Relaxed structures: B3Si

In B3Si, one Si atom in 8 (site 1 of 2) was replaced by V or Rh. All runs used one cell of 32 atoms, in which the atoms and the lattice relaxed.

V substituting for Si (site 1 of 2) in B3Si (Imma), 1 in 8, spin-polarized, relaxed in HSE06:
32
Lattice="0 -0.0201 -6.2033 4.1739 -6.3228 -3.122 -4.1739 -6.3027 3.0813" pbc="T T T"
B 2.707 -6.319 -7.199
Si 0 -8.269 -6.195
B 2.705 -6.371 -5.276
B 0 -11.742 -4.506
B 0 -7.242 -4.5
B 0 -5.445 -4.528
B 0 -0.881 -4.54
B -1.461 -6.338 -4.076
B 1.461 -6.338 -4.076
Si -1.929 -3.14 -3.454
Si 1.929 -3.14 -3.454
B -0.92 -1.439 -3.151
B 0.92 -1.439 -3.151
B -0.929 -11.228 -3.135
B 0.929 -11.228 -3.135
B -0.916 -7.727 -3.088
B 0.916 -7.727 -3.088
B -0.926 -4.887 -3.136
B 0.926 -4.887 -3.136
Si -1.888 -9.479 -2.699
Si 1.888 -9.479 -2.699
B -1.457 -6.288 -2.165
B 1.457 -6.288 -2.165
B 0 -11.835 -1.79
B 0 -7.163 -1.685
B 0 -5.369 -1.733
B 0 -0.97 -1.747
B -2.707 -6.299 -0.995
V 0 -10.687 -0.075
Si 0 -4.356 -0.024
Si 0 -1.959 -0.027
B -2.705 -6.351 0.927

V substituting for Si (site 1 of 2) in B3Si (Imma), 1 in 8, spin-polarized, relaxed in PBEsol:
32
Lattice="0 -0.0294 -6.1997 4.1618 -6.3313 -3.1296 -4.1618 -6.3019 3.0701" pbc="T T T"
B 2.698 -6.336 -7.206
Si 0 -8.273 -6.198
B 3.237 -4.941 -6.233
B 2.696 -6.382 -5.287
B 0 -11.747 -4.547
B 0 -7.252 -4.503
B 0 -5.456 -4.533
B 0 -0.887 -4.539
B -1.462 -6.35 -4.08
B 1.462 -6.35 -4.08
Si -1.935 -3.158 -3.432
Si 1.935 -3.158 -3.432
B -0.916 -7.74 -3.092
B 0.916 -7.74 -3.092
B -0.924 -4.901 -3.141
B 0.924 -4.901 -3.141
B -0.921 -1.446 -3.15
B 0.921 -1.446 -3.15
Si -1.89 -9.497 -2.712
Si 1.89 -9.497 -2.712
B -1.457 -6.299 -2.174
B 1.457 -6.299 -2.174
B 0 -11.835 -1.808
B 0 -7.17 -1.692
B 0 -5.379 -1.738
B 0 -0.969 -1.747
B -2.698 -6.306 -1.007
V 0 -10.642 -0.115
B -3.237 -4.912 -0.033
Si 0 -4.358 -0.03
Si 0 -1.955 -0.024
B -2.696 -6.353 0.913

V substituting for Si (site 1 of 2) in B3Si (Imma), 1 in 8, spin-polarized, relaxed in r2SCAN:
32
Lattice="0 -0.0224 -6.212 4.1879 -6.3367 -3.1286 -4.1879 -6.3144 3.0834" pbc="T T T"
B 2.718 -6.334 -7.217
Si 0 -8.283 -6.205
B 2.717 -6.386 -5.281
B 0 -11.76 -4.525
B 0 -7.261 -4.508
B 0 -5.458 -4.539
B 0 -0.884 -4.549
B -1.465 -6.355 -4.087
B 1.465 -6.355 -4.087
Si -1.942 -3.155 -3.453
Si 1.942 -3.155 -3.453
B -0.924 -1.446 -3.156
B 0.924 -1.446 -3.156
B -0.93 -11.253 -3.145
B 0.93 -11.253 -3.145
B -0.919 -7.746 -3.092
B 0.919 -7.746 -3.092
B -0.928 -4.9 -3.142
B 0.928 -4.9 -3.142
Si -1.905 -9.502 -2.709
Si 1.905 -9.502 -2.709
B -1.461 -6.302 -2.167
B 1.461 -6.302 -2.167
B 0 -11.856 -1.793
B 0 -7.177 -1.686
B 0 -5.379 -1.736
B 0 -0.974 -1.749
B -2.718 -6.311 -1.005
V 0 -10.679 -0.084
Si 0 -4.363 -0.026
Si 0 -1.964 -0.027
B -2.717 -6.364 0.931

V substituting for Si (site 1 of 2) in B3Si (Imma), 1 in 8, spin-polarized, relaxed in r2SCAN+rVV10:
32
Lattice="0 -0.0235 -6.2044 4.1817 -6.3332 -3.1259 -4.1817 -6.3097 3.0785" pbc="T T T"
B 2.713 -6.331 -7.209
Si 0 -8.279 -6.197
B 2.712 -6.382 -5.277
B 0 -11.754 -4.525
B 0 -7.257 -4.504
B 0 -5.454 -4.535
B 0 -0.885 -4.545
B -1.464 -6.351 -4.082
B 1.464 -6.351 -4.082
Si -1.941 -3.154 -3.445
Si 1.941 -3.154 -3.445
B -0.924 -1.446 -3.151
B 0.924 -1.446 -3.151
B -0.93 -11.244 -3.146
B 0.93 -11.244 -3.146
B -0.919 -7.743 -3.09
B 0.919 -7.743 -3.09
B -0.928 -4.897 -3.138
B 0.928 -4.897 -3.138
Si -1.904 -9.497 -2.709
Si 1.904 -9.497 -2.709
B -1.46 -6.299 -2.166
B 1.46 -6.299 -2.166
B 0 -11.847 -1.793
B 0 -7.175 -1.684
B 0 -5.376 -1.734
B 0 -0.973 -1.746
B -2.713 -6.308 -1.004
V 0 -10.671 -0.087
Si 0 -4.359 -0.027
Si 0 -1.962 -0.028
B -2.712 -6.359 0.927

V substituting for Si (site 1 of 2) in B3Si (Imma), 1 in 8, spin-polarized, relaxed in HISS:
32
Lattice="0 -0.0162 -6.1833 4.1641 -6.2989 -3.108 -4.1641 -6.2828 3.0753" pbc="T T T"
B 2.701 -6.292 -7.169
Si 0 -8.242 -6.171
B 2.7 -6.347 -5.255
B 0 -11.705 -4.469
B 0 -7.213 -4.484
B 0 -5.422 -4.511
B 0 -0.876 -4.525
B -1.456 -6.312 -4.059
B 1.456 -6.312 -4.059
Si -1.92 -3.119 -3.449
Si 1.92 -3.119 -3.449
B -0.927 -11.186 -3.112
B 0.927 -11.186 -3.112
B -0.912 -7.697 -3.076
B 0.912 -7.697 -3.076
B -0.924 -4.864 -3.123
B 0.924 -4.864 -3.123
B -0.915 -1.431 -3.142
B 0.915 -1.431 -3.142
Si -1.88 -9.441 -2.685
Si 1.88 -9.441 -2.685
B -1.452 -6.262 -2.155
B 1.452 -6.262 -2.155
B 0 -11.802 -1.78
B 0 -7.136 -1.676
B 0 -5.347 -1.726
B 0 -0.968 -1.742
B -2.701 -6.276 -0.986
V 0 -10.675 -0.055
Si 0 -4.34 -0.023
Si 0 -1.956 -0.029
B -2.7 -6.33 0.928

Rh substituting for Si (site 1 of 2) in B3Si (Imma), 1 in 8, spin-polarized, relaxed in HSE06:
32
Lattice="0 -0.0069 -6.1869 4.1924 -6.2561 -3.1004 -4.1924 -6.2492 3.0865" pbc="T T T"
B 2.718 -6.241 -7.162
Rh 0 -10.536 -6.182
Si 0 -8.193 -6.183
B 2.722 -6.279 -5.238
B 0 -7.189 -4.483
B 0 -5.4 -4.521
B 0 -0.872 -4.516
B 0 -11.604 -4.45
B -1.462 -6.277 -4.059
B 1.462 -6.277 -4.059
Si -1.948 -3.158 -3.451
Si 1.948 -3.158 -3.451
B -0.944 -11.088 -3.1
B 0.944 -11.088 -3.1
B -0.923 -7.662 -3.079
B 0.923 -7.662 -3.079
B -0.912 -4.841 -3.129
B 0.912 -4.841 -3.129
B -0.934 -1.423 -3.117
B 0.934 -1.423 -3.117
Si -1.926 -9.372 -2.674
Si 1.926 -9.372 -2.674
B -1.46 -6.229 -2.151
B 1.46 -6.229 -2.151
B 0 -11.654 -1.75
B 0 -7.11 -1.685
B 0 -5.321 -1.726
B 0 -0.926 -1.722
B -2.718 -6.235 -0.975
Si 0 -4.322 -0.025
Si 0 -1.939 -0.025
B -2.722 -6.272 0.949

Rh substituting for Si (site 1 of 2) in B3Si (Imma), 1 in 8, spin-polarized, relaxed in PBEsol:
32
Lattice="0 -0.0094 -6.1886 4.1781 -6.2599 -3.1038 -4.1781 -6.2505 3.0848" pbc="T T T"
B 2.707 -6.251 -7.162
Rh 0 -10.508 -6.19
Si 0 -8.174 -6.191
B 2.711 -6.28 -5.243
B 0 -11.611 -4.474
B 0 -7.192 -4.484
B 0 -5.404 -4.524
B 0 -0.886 -4.508
B -1.462 -6.282 -4.06
B 1.462 -6.282 -4.06
Si -1.956 -3.17 -3.449
Si 1.956 -3.17 -3.449
B -0.939 -11.099 -3.112
B 0.939 -11.099 -3.112
B -0.925 -7.669 -3.084
B 0.925 -7.669 -3.084
B -0.912 -4.846 -3.132
B 0.912 -4.846 -3.132
B -0.944 -1.428 -3.108
B 0.944 -1.428 -3.108
Si -1.933 -9.383 -2.69
Si 1.933 -9.383 -2.69
B -1.46 -6.236 -2.155
B 1.46 -6.236 -2.155
B 0 -11.647 -1.742
B 0 -7.113 -1.694
B 0 -5.325 -1.73
B 0 -0.925 -1.719
B -2.707 -6.242 -0.974
Si 0 -4.325 -0.028
Si 0 -1.938 -0.022
B -2.711 -6.271 0.945

Rh substituting for Si (site 1 of 2) in B3Si (Imma), 1 in 8, spin-polarized, relaxed in r2SCAN:
32
Lattice="0 -0.0073 -6.1972 4.2055 -6.2703 -3.106 -4.2055 -6.263 3.0912" pbc="T T T"
B 2.729 -6.256 -7.178
Rh 0 -10.543 -6.191
Si 0 -8.205 -6.194
B 2.732 -6.294 -5.243
B 0 -11.63 -4.46
B 0 -7.208 -4.49
B 0 -5.413 -4.531
B 0 -0.876 -4.524
B -1.466 -6.293 -4.068
B 1.466 -6.293 -4.068
Si -1.964 -3.167 -3.456
Si 1.964 -3.167 -3.456
B -0.947 -11.115 -3.106
B 0.947 -11.115 -3.106
B -0.927 -7.681 -3.084
B 0.927 -7.681 -3.084
B -0.916 -4.851 -3.136
B 0.916 -4.851 -3.136
B -0.938 -1.429 -3.12
B 0.938 -1.429 -3.12
Si -1.943 -9.395 -2.685
Si 1.943 -9.395 -2.685
B -1.464 -6.243 -2.152
B 1.464 -6.243 -2.152
B 0 -11.679 -1.749
B 0 -7.126 -1.687
B 0 -5.33 -1.729
B 0 -0.93 -1.723
B -2.729 -6.249 -0.981
Si 0 -4.329 -0.026
Si 0 -1.945 -0.025
B -2.732 -6.287 0.954

Rh substituting for Si (site 1 of 2) in B3Si (Imma), 1 in 8, spin-polarized, relaxed in r2SCAN+rVV10:
32
Lattice="0 -0.0073 -6.1902 4.1991 -6.2656 -3.1025 -4.1991 -6.2583 3.0877" pbc="T T T"
B 2.723 -6.252 -7.169
Rh 0 -10.536 -6.184
Si 0 -8.199 -6.186
B 2.727 -6.288 -5.237
B 0 -11.622 -4.457
B 0 -7.202 -4.486
B 0 -5.407 -4.526
B 0 -0.877 -4.519
B -1.465 -6.288 -4.063
B 1.465 -6.288 -4.063
Si -1.964 -3.165 -3.45
Si 1.964 -3.165 -3.45
B -0.947 -11.105 -3.105
B 0.947 -11.105 -3.105
B -0.927 -7.677 -3.081
B 0.927 -7.677 -3.081
B -0.915 -4.846 -3.131
B 0.915 -4.846 -3.131
B -0.938 -1.429 -3.115
B 0.938 -1.429 -3.115
Si -1.943 -9.388 -2.684
Si 1.943 -9.388 -2.684
B -1.463 -6.239 -2.15
B 1.463 -6.239 -2.15
B 0 -11.668 -1.746
B 0 -7.122 -1.685
B 0 -5.327 -1.726
B 0 -0.928 -1.72
B -2.723 -6.245 -0.979
Si 0 -4.326 -0.026
Si 0 -1.943 -0.026
B -2.727 -6.281 0.953

Rh substituting for Si (site 1 of 2) in B3Si (Imma), 1 in 8, spin-polarized, relaxed in HISS:
32
Lattice="0 -0.0058 -6.1626 4.1821 -6.2351 -3.0872 -4.1821 -6.2293 3.0754" pbc="T T T"
B 2.712 -6.219 -7.133
Rh 0 -10.519 -6.156
Si 0 -8.173 -6.154
B 2.715 -6.259 -5.218
B 0 -7.162 -4.466
B 0 -5.38 -4.501
B 0 -0.867 -4.502
B 0 -11.571 -4.423
B -1.457 -6.254 -4.041
B 1.457 -6.254 -4.041
Si -1.939 -3.141 -3.438
Si 1.939 -3.141 -3.438
B -0.941 -11.05 -3.084
B 0.941 -11.05 -3.084
B -0.918 -7.634 -3.065
B 0.918 -7.634 -3.065
B -0.91 -4.822 -3.115
B 0.91 -4.822 -3.115
B -0.929 -1.418 -3.109
B 0.929 -1.418 -3.109
Si -1.913 -9.338 -2.661
Si 1.913 -9.338 -2.661
B -1.454 -6.206 -2.141
B 1.454 -6.206 -2.141
B 0 -11.625 -1.747
B 0 -7.085 -1.673
B 0 -5.302 -1.717
B 0 -0.926 -1.717
B -2.712 -6.214 -0.97
Si 0 -4.305 -0.024
Si 0 -1.936 -0.028
B -2.715 -6.254 0.945
